Computed properties of Ba3NiNb2O9 (P-3m1)

The starting structure is a calculated one from the Open Quantum Materials Database.

The geometry is from r2SCAN (VASP, 520 eV cutoff) under symmetry constraints. Single-point runs followed with the hybrid HSE06 (VASP).

Computing times, on virtual CPUs of a shared Intel Xeon server
Method | k-points | One run
r2SCAN (VASP) | 6×6×4 | not given
LC-ωPBE (VASP) | 3×3×2 | not given
HSE06 (VASP) | 3×3×2 | not given
PBEsol+DMFT (w2dynamics) | 6×6×6 | 18 min on 8 CPUs
One run is the wall time to compute the 15-atom cell from scratch, at fixed geometry with those k-points, plus any analysis of its bands, orbitals and charges, which differs between methods. DMFT's k-points and times are for primitive cells, which can have fewer atoms, and one run covers its bands and all the iterations of its loop.

The spins were started parallel, and another order may lie lower. A review of the runs doubts the band gap from LC-ωPBE (VASP), as the step to a band edge, which was taken from another method's bands, may not hold here.

data_Ba3NiNb2O9
_symmetry_space_group_name_H-M 'P-3m1'
_symmetry_Int_Tables_number 164
_cell_length_a 5.759
_cell_length_b 5.759
_cell_length_c 7.075
_cell_angle_alpha 90
_cell_angle_beta 90
_cell_angle_gamma 120
loop_
_atom_site_label
_atom_site_fract_x
_atom_site_fract_y
_atom_site_fract_z
O1 0 0.5 0
O2 0.3419 0.1709 0.3265
Ni1 0 0 0.5
Nb1 0.6667 0.3333 0.179
Ba1 0 0 0
Ba2 0.3333 0.6667 0.3358

Band gap (eV): r2SCAN gives 2.90, HSE06 gives 4.26
Formation energy (eV/atom): r2SCAN gives −3.015
Spin moment per atom (μB): r2SCAN gives 0.13, HSE06 gives 0.13
Volume per atom (Å³): r2SCAN gives 13.55

In r2SCAN the valence edge is mainly Ni d and O p; the conduction edge is mainly Ni d. In Quantum ESPRESSO, PBEsol gives a band gap of 1.24 eV (while in VASP it gives 1.37 eV). LC-ωPBE typically makes a semiconductor's gap 4.5 eV too wide. The hybrid LC-ωPBE in the program VASP disagrees on the band gap, giving 9.49 eV. PBEsol in the program VASP disagrees on the band gap, giving 1.37 eV. Dynamical mean-field theory (PBEsol+DMFT in w2dynamics; U = 8.9 eV and J = 0.93 eV on Ni d; a static U of 8 eV on O p) describes the paramagnet at 600 K. Such results depend on U and J, and a gap is typically 0.6 eV off. The paramagnet is an insulator, whose states are 58% Ni d just below the gap and 0% just above. It has a gap of about 2.8 eV and unscreened d moments of up to 1.9 μB.

The measured lattice constant a is 5.7509 Å (quoted by Lu et al., 2018; one of 2 reports), while r2SCAN gives 5.759 Å. The measured lattice constant c is 7.065 Å at 2 K (quoted by Jiao et al., 2022), while r2SCAN gives 7.075 Å. The measured volume per atom is 13.51 Å³ at 2 K (quoted by Jiao et al., 2022), while r2SCAN gives 13.55 Å³. The measured ordered moment of Ni is 1.81 μB at 2 K (quoted by Jiao et al., 2022; it includes the orbital moment), while r2SCAN gives 1.69 μB.

At 0 K, the machine-learned potential CHGNet 0.3.0 finds no imaginary vibration in a supercell of 60 atoms.